Relaxed structures: Ba5Ca

The outermost plane of Ba on both faces of a (10-10) film of Ba5Ca was replaced by Mg, Sr or La. The film has 12 atoms in its cell. They relaxed, at the in-plane lattice that an earlier step gave it.

A (10-10) film of Ba5Ca, about 13 Å thick ({11-20} on the underlying hexagonal axes), relaxed in PBEsol:
12
Lattice="6.944 0 0 0 7.3667 0 0 0 23.633" pbc="T T F"
Ba 0 0.575 6.197
Ba 3.472 4.341 6.213
Ba 3.472 0.678 8.496
Ca 0 4.227 8.509
Ba 0 0.546 10.629
Ba 3.472 4.365 10.589
Ba 3.472 0.682 13.044
Ba 0 4.23 13.004
Ca 0 0.544 15.124
Ba 3.472 4.362 15.137
Ba 3.472 0.657 17.42
Ba 0 4.259 17.436

A (10-10) film of Ba5Ca, about 13 Å thick ({11-20} on the underlying hexagonal axes), with Mg for the outermost Ba, relaxed in PBEsol:
12
Lattice="6.944 0 0 0 7.3667 0 0 0 24.2421" pbc="T T F"
Mg 3.472 4.969 7.629
Mg 0 7.157 7.656
Ba 3.472 1.221 8.609
Ca 0 3.775 8.805
Ba 3.472 4.856 11.032
Ba 0 0.123 11.058
Ba 3.472 1.173 13.21
Ba 0 3.806 13.185
Ca 0 0.091 15.437
Ba 3.472 4.904 15.634
Mg 3.472 1.285 16.613
Mg 0 3.474 16.586

A (10-10) film of Ba5Ca, about 13 Å thick ({11-20} on the underlying hexagonal axes), with Sr for the outermost Ba, relaxed in PBEsol:
12
Lattice="6.944 0 0 0 7.3667 0 0 0 24.2421" pbc="T T F"
Sr 0 0.142 6.832
Sr 3.472 4.79 6.861
Ba 3.472 1.131 8.928
Ca 0 3.777 8.918
Ba 0 0.095 10.971
Ba 3.472 4.799 10.956
Ba 3.472 1.116 13.286
Ba 0 3.779 13.271
Ca 0 0.093 15.324
Ba 3.472 4.814 15.314
Sr 3.472 1.107 17.381
Sr 0 3.825 17.41

A (10-10) film of Ba5Ca, about 13 Å thick ({11-20} on the underlying hexagonal axes), with La for the outermost Ba, relaxed in PBEsol:
12
Lattice="6.944 0 0 0 7.3667 0 0 0 24.2421" pbc="T T F"
La 0 6.726 7.507
La 3.472 5.539 7.743
Ba 3.472 1.526 8.543
Ca 0 3.503 9.003
Ba 0 7.3 10.98
Ba 3.472 4.873 11.092
Ba 3.472 1.19 13.15
Ba 0 3.617 13.262
Ca 0 7.186 15.239
Ba 3.472 5.21 15.699
La 3.472 1.855 16.499
La 0 3.042 16.736
